Relaxed structures: MgTiF6

In MgTiF6, one Mg atom in 8 was replaced by Ca, Cu or Au. All runs used one cell of 64 atoms, in which the atoms and the lattice relaxed.

MgTiF6 (Fm-3m), relaxed in r2SCAN+D3(BJ)-ATM:
{"group": "Fm-3m", "cell": {"a": 7.673}, "sites": [["F", "24e", 0, 0, 0.2569], ["Mg", "4a", 0, 0, 0], ["Ti", "4b", 0, 0, 0.5]]}

Ca substituting for Mg in MgTiF6 (Fm-3m), 1 in 8, relaxed in r2SCAN:
{"group": "R-3", "cell": {"a": 10.755, "c": 26.744}, "sites": [["Ca", "3a", 0, 0, 0], ["F", "18f", 0.0033, 0.7726, 0.8813], ["F", "18f", 0.0093, 0.7829, 0.3828], ["F", "18f", 0.0189, 0.7397, 0.6291], ["F", "18f", 0.0217, 0.7348, 0.1322], ["F", "18f", 0.0415, 0.8576, 0.0477], ["F", "18f", 0.043, 0.8767, 0.5427], ["F", "18f", 0.0775, 0.1633, 0.2902], ["F", "18f", 0.0782, 0.1633, 0.7902], ["Mg", "3b", 0, 0, 0.5], ["Mg", "9d", 0, 0.5, 0.5], ["Mg", "9e", 0, 0.5, 0], ["Ti", "6c", 0, 0, 0.25], ["Ti", "18f", 0.0074, 0.5027, 0.2481]]}

Ca substituting for Mg in MgTiF6 (Fm-3m), 1 in 8, relaxed in PBEsol:
{"group": "R-3", "cell": {"a": 10.84, "c": 26.804}, "sites": [["Ca", "3a", 0, 0, 0], ["F", "18f", 0.002, 0.767, 0.881], ["F", "18f", 0.008, 0.7769, 0.3826], ["F", "18f", 0.0174, 0.7438, 0.6283], ["F", "18f", 0.0202, 0.7389, 0.1313], ["F", "18f", 0.0486, 0.865, 0.0472], ["F", "18f", 0.0497, 0.8827, 0.5426], ["F", "18f", 0.0802, 0.1622, 0.2902], ["F", "18f", 0.0806, 0.1622, 0.7902], ["Mg", "3b", 0, 0, 0.5], ["Mg", "9d", 0, 0.5, 0.5], ["Mg", "9e", 0, 0.5, 0], ["Ti", "6c", 0, 0, 0.25], ["Ti", "18f", 0.0072, 0.5026, 0.2482]]}

Ca substituting for Mg in MgTiF6 (Fm-3m), 1 in 8, relaxed in r2SCAN+D3(BJ)-ATM:
{"group": "R-3", "cell": {"a": 10.306, "c": 26.997}, "sites": [["Ca", "3a", 0, 0, 0], ["F", "18f", 0.0014, 0.8037, 0.3786], ["F", "18f", 0.0041, 0.2063, 0.1223], ["F", "18f", 0.0122, 0.7099, 0.6253], ["F", "18f", 0.0138, 0.7038, 0.1283], ["F", "18f", 0.0247, 0.8407, 0.0477], ["F", "18f", 0.0282, 0.8617, 0.5427], ["F", "18f", 0.0381, 0.1632, 0.29], ["F", "18f", 0.0384, 0.1628, 0.7901], ["Mg", "3b", 0, 0, 0.5], ["Mg", "9d", 0, 0.5, 0.5], ["Mg", "9e", 0, 0.5, 0], ["Ti", "6c", 0, 0, 0.25], ["Ti", "18f", 0.0072, 0.5022, 0.2483]]}

Cu substituting for Mg in MgTiF6 (Fm-3m), 1 in 8, spin-polarized, relaxed in r2SCAN:
{"group": "Fm-3m", "cell": {"a": 15.385}, "sites": [["Cu", "4a", 0, 0, 0], ["F", "24e", 0, 0, 0.1291], ["F", "24e", 0, 0, 0.3717], ["F", "48g", 0.1286, 0.25, 0.25], ["F", "96j", 0, 0.1214, 0.2503], ["Mg", "4b", 0, 0, 0.5], ["Mg", "24d", 0, 0.25, 0.25], ["Ti", "8c", 0.25, 0.25, 0.25], ["Ti", "24e", 0, 0, 0.2505]]}

Cu substituting for Mg in MgTiF6 (Fm-3m), 1 in 8, spin-polarized, relaxed in PBEsol:
{"group": "Fm-3m", "cell": {"a": 15.414}, "sites": [["Cu", "4a", 0, 0, 0], ["F", "24e", 0, 0, 0.1291], ["F", "24e", 0, 0, 0.3712], ["F", "48g", 0.1289, 0.25, 0.25], ["F", "96j", 0, 0.1211, 0.2501], ["Mg", "4b", 0, 0, 0.5], ["Mg", "24d", 0, 0.25, 0.25], ["Ti", "8c", 0.25, 0.25, 0.25], ["Ti", "24e", 0, 0, 0.2502]]}

Cu substituting for Mg in MgTiF6 (Fm-3m), 1 in 8, spin-polarized, relaxed in r2SCAN+D3(BJ)-ATM:
{"group": "Fm-3m", "cell": {"a": 15.357}, "sites": [["Cu", "4a", 0, 0, 0], ["F", "24e", 0, 0, 0.1291], ["F", "24e", 0, 0, 0.3719], ["F", "48g", 0.1285, 0.25, 0.25], ["F", "96j", 0, 0.1215, 0.2503], ["Mg", "4b", 0, 0, 0.5], ["Mg", "24d", 0, 0.25, 0.25], ["Ti", "8c", 0.25, 0.25, 0.25], ["Ti", "24e", 0, 0, 0.2505]]}

Au substituting for Mg in MgTiF6 (Fm-3m), 1 in 8, spin-polarized, relaxed in r2SCAN:
64
Lattice="-0.0412 7.3283 7.3801 7.591 -0.3086 7.6467 7.3481 7.3542 -0.067" pbc="T T T"
Au 0.002 0.004 0
Mg 3.676 3.681 -0.033
F 3.435 3.368 1.907
F 6.788 6.681 2.201
F 7.576 9.045 3.331
F 9.182 6.97 3.419
F 5.549 3.304 3.478
F 3.992 5.423 3.458
Ti 3.729 3.599 3.74
Mg -0.018 3.668 3.69
Mg 3.656 7.345 3.657
Mg 3.798 -0.151 3.824
Mg 7.472 3.527 3.79
Ti 7.359 7.236 3.821
F 3.481 1.774 4.032
F 1.906 3.893 4.001
F 5.548 7.607 4.215
F 7.213 5.422 4.331
F 4.021 3.826 5.575
F 3.276 7.053 5.632
F 7.788 7.618 5.617
F 7.074 10.633 5.574
F 10.778 6.921 5.709
F 7.224 3.112 5.753
F 7.843 12.674 6.953
F 12.927 6.644 7.078
F 5.533 6.869 7.079
F 4.065 9.082 7.122
F 7.877 5.272 7.187
F 11.521 8.927 7.234
F 9.196 10.484 7.174
F 9.318 3.027 7.338
Ti 3.758 7.261 7.426
Ti 7.382 10.887 7.404
Mg 3.777 3.514 7.514
Ti 11.145 7.121 7.535
Mg 7.451 7.191 7.48
Ti 7.521 3.495 7.556
F 5.585 11.354 7.622
F 3.381 5.454 7.727
F 5.706 3.897 7.786
F 10.837 5.299 7.839
F 7.026 9.11 7.774
F 9.369 7.512 7.881
F 1.976 7.738 7.882
F 7.059 1.708 8.008
F 7.679 11.27 9.208
F 7.114 6.763 9.344
F 11.626 7.328 9.328
F 4.124 7.46 9.252
F 7.828 3.749 9.387
F 10.882 10.556 9.386
F 7.69 8.959 10.63
F 9.355 6.774 10.746
F 11.422 12.607 10.929
F 12.996 10.489 10.96
Ti 7.544 7.145 11.14
Ti 11.174 10.782 11.22
F 5.721 7.412 11.541
F 10.911 8.958 11.503
F 9.353 11.077 11.482
F 7.326 5.336 11.629
F 8.114 7.7 12.76
F 11.468 11.013 13.054

Au substituting for Mg in MgTiF6 (Fm-3m), 1 in 8, spin-polarized, relaxed in PBEsol:
64
Lattice="-0.0371 7.5883 7.6488 7.6468 -0.0962 7.7079 7.6067 7.6073 -0.0561" pbc="T T T"
Au 0.002 0.004 0
Mg 3.806 3.807 -0.028
F 3.787 3.771 1.956
F 7.13 7.067 2.25
F 9.43 7.529 3.584
F 7.586 9.396 3.561
F 3.794 1.918 3.839
Mg -0.016 3.798 3.825
F 1.946 3.792 3.849
Ti 3.806 3.779 3.825
F 5.666 3.769 3.803
Mg 7.629 3.759 3.826
F 3.821 5.639 3.812
Mg 3.787 7.602 3.797
Mg 3.826 -0.044 3.854
Ti 7.578 7.547 3.925
F 7.642 5.698 4.309
F 5.724 7.646 4.277
F 3.822 3.781 5.694
F 7.582 3.438 5.839
F 3.462 7.582 5.817
F 11.147 7.552 5.8
F 7.887 7.868 5.757
F 7.548 11.126 5.769
F 13.215 7.175 7.27
F 7.983 13.159 7.284
F 7.904 5.586 7.413
F 5.642 7.312 7.364
Ti 3.834 7.574 7.645
F 4.083 9.428 7.602
F 11.698 9.373 7.616
F 9.445 11.048 7.624
Ti 7.596 11.33 7.629
F 5.759 11.669 7.631
F 9.462 3.438 7.67
Mg 3.807 3.75 7.679
Ti 7.626 3.777 7.673
F 5.776 4.059 7.677
F 3.523 5.734 7.686
F 11.138 5.679 7.699
Ti 11.387 7.533 7.656
Mg 7.611 7.554 7.651
F 9.579 7.795 7.937
F 7.317 9.521 7.889
F 7.239 1.948 8.017
F 2.006 7.932 8.032
F 7.673 3.982 9.533
F 7.334 7.239 9.545
F 11.76 7.525 9.485
F 4.074 7.555 9.502
F 7.639 11.67 9.462
F 11.4 11.326 9.608
F 9.497 7.462 11.025
F 7.579 9.409 10.993
Ti 7.643 7.56 11.376
F 11.4 9.468 11.489
F 9.555 11.338 11.499
Ti 11.415 11.328 11.476
F 13.275 11.315 11.453
F 11.427 13.189 11.463
F 7.635 5.711 11.741
F 5.791 7.578 11.718
F 8.091 8.04 13.052
F 11.434 11.336 13.345

Au substituting for Mg in MgTiF6 (Fm-3m), 1 in 8, spin-polarized, relaxed in r2SCAN+D3(BJ)-ATM:
64
Lattice="-0.0375 7.1929 7.2394 7.5603 -0.4082 7.6092 7.2167 7.2224 -0.0668" pbc="T T T"
Au 0.002 0.004 0
Mg 3.611 3.615 -0.033
F 3.326 3.226 1.884
F 6.634 6.493 2.176
F 7.511 8.865 3.227
F 3.997 5.311 3.341
F 9.056 6.745 3.345
F 5.489 3.142 3.386
Mg -0.016 3.6 3.62
Mg 3.592 7.211 3.587
Ti 3.69 3.507 3.697
Mg 3.782 -0.2 3.805
Mg 7.391 3.411 3.772
Ti 7.251 7.078 3.769
F 1.888 3.868 4.005
F 3.396 1.704 4.068
F 5.462 7.52 4.183
F 7.061 5.286 4.33
F 4.055 3.788 5.51
F 3.188 6.842 5.539
F 7.732 7.489 5.546
F 6.899 10.381 5.478
F 7.099 2.95 5.709
F 10.603 6.657 5.665
F 7.765 12.427 6.788
F 5.476 6.655 6.938
F 4.047 8.901 6.932
F 12.785 6.395 6.98
F 9.071 10.212 7.009
F 7.856 5.111 7.074
F 11.424 8.701 7.092
F 9.243 2.836 7.229
Ti 3.719 7.1 7.312
Ti 7.277 10.661 7.289
Mg 3.764 3.396 7.425
Mg 7.372 7.007 7.391
Ti 7.467 3.353 7.493
Ti 11.025 6.915 7.471
F 5.501 11.179 7.554
F 3.32 5.314 7.691
F 6.888 8.903 7.709
F 5.673 3.803 7.774
F 9.268 7.36 7.845
F 1.959 7.62 7.802
F 10.697 5.113 7.851
F 6.979 1.587 7.995
F 4.141 7.357 9.118
F 7.645 11.064 9.073
F 7.012 6.525 9.237
F 11.556 7.173 9.243
F 7.845 3.633 9.305
F 10.689 10.227 9.272
F 7.683 8.729 10.452
F 9.282 6.494 10.599
F 11.348 12.31 10.715
F 12.856 10.146 10.777
Ti 7.493 6.936 11.014
Ti 11.054 10.507 11.085
F 5.688 7.269 11.438
F 10.747 8.704 11.442
F 9.255 10.872 11.397
F 7.233 5.15 11.556
F 8.11 7.521 12.606
F 11.418 10.788 12.899
